Relaxed structures: Pb2BiVO6

Hydrostatic pressure was applied to Pb2BiVO6. The atoms and the lattice relaxed at each pressure.

Pb2BiVO6 (P4/mmm), at 3 GPa, spin-polarized, not the ground state, relaxed in PBEsol:
{"group": "P4/mmm", "cell": {"a": 4.124, "c": 8.057}, "sites": [["Bi", "1d", 0.5, 0.5, 0.5], ["O", "2e", 0, 0.5, 0.5], ["O", "2f", 0, 0.5, 0], ["O", "2h", 0.5, 0.5, 0.222], ["Pb", "2g", 0, 0, 0.2141], ["V", "1c", 0.5, 0.5, 0]]}

Pb2BiVO6 (P4/mmm), at 12 GPa, spin-polarized, not the ground state, relaxed in PBEsol:
{"group": "P4/mmm", "cell": {"a": 4.028, "c": 7.941}, "sites": [["Bi", "1d", 0.5, 0.5, 0.5], ["O", "2e", 0, 0.5, 0.5], ["O", "2f", 0, 0.5, 0], ["O", "2h", 0.5, 0.5, 0.2273], ["Pb", "2g", 0, 0, 0.2172], ["V", "1c", 0.5, 0.5, 0]]}
